Crystal record: ScMn3Au12 (P4/mmm)

This crystal was built from ScMn3Pd12 (P4/mmm) by replacing Pd by Au.

Method
Structure relaxed by PBEsol in the program VASP. Also run on that structure: r2SCAN (VASP). Relaxed separately: the machine-learned potential MACE-MPA-0.

Computing times, on virtual CPUs of a shared Intel Xeon server
Method | k-points | One run
PBEsol (VASP) | 8×8×2 | not given
r2SCAN (VASP) | 8×8×2 | not given
rMS-RPBEl (VASP) | 8×8×2 | not given
MACE-MPA-0 | n/a | under 1 s on 1 CPU
PBEsol+DMFT (w2dynamics) | 8×8×2 | 17 min on 16 CPUs
One run is the wall time to compute the 16-atom cell from scratch, at fixed geometry with those k-points, plus any analysis of its bands, orbitals and charges, which differs between methods. DMFT's k-points and times are for primitive cells, which can have fewer atoms, and one run covers its bands and all the iterations of its loop.

The formation energy's elemental references include antiferromagnetic fcc Mn. The density of states is a broadened average over interpolated bands, and can be 20% or more from the value at the Fermi level itself. Bulk ScMn3Au12 was computed with parallel spins. At its relaxed geometry under PBEsol, one antiparallel start ends about 50 meV per magnetic atom lower, so the moment, gap and stability given are not the ground state's.

Properties
Property | PBEsol | MACE-MPA-0 | r2SCAN
Formation energy (eV/atom) | −0.115 | −0.151 | n/a
Spin moment per atom (μB) | 0.83 | n/a | 0.86
Volume per atom (Å³) | 16.78 | 17.77 | n/a
Bulk modulus (GPa) | n/a | 117 | n/a
Density of states within 0.4 eV of E_F (states/eV per atom) | 0.65 | n/a | 0.45

It has no band gap in PBEsol, and the states at the Fermi level are mainly Au d and Mn d. Dynamical mean-field theory (PBEsol+DMFT in w2dynamics; U = 6 eV and J = 0.76 eV on Mn d) describes the paramagnet at 600 K. Such results depend on U and J. The paramagnet is a metal whose carriers scatter strongly off the large moments of Mn, so no mass enhancement is given. It has unscreened d moments of up to 3.9 μB.

Stability
At 0 K, MACE-MPA-0 finds no imaginary vibration in a supercell of 64 atoms.

Structure
The crystal is tetragonal (P4/mmm). Its primitive cell in POSCAR format:
ScMn3Au12
1.0
4.0704 0 0
0 4.0704 0
0 0 16.2007
Sc Mn Au
1 3 12
Direct
0 0 0
0 0 0.5
0 0 0.2545
0 0 0.7455
0.5 0.5 0
0.5 0.5 0.5
0.5 0.5 0.2529
0.5 0.5 0.7471
0 0.5 0.1285
0 0.5 0.8715
0.5 0 0.1285
0.5 0 0.8715
0 0.5 0.3767
0 0.5 0.6233
0.5 0 0.3767
0.5 0 0.6233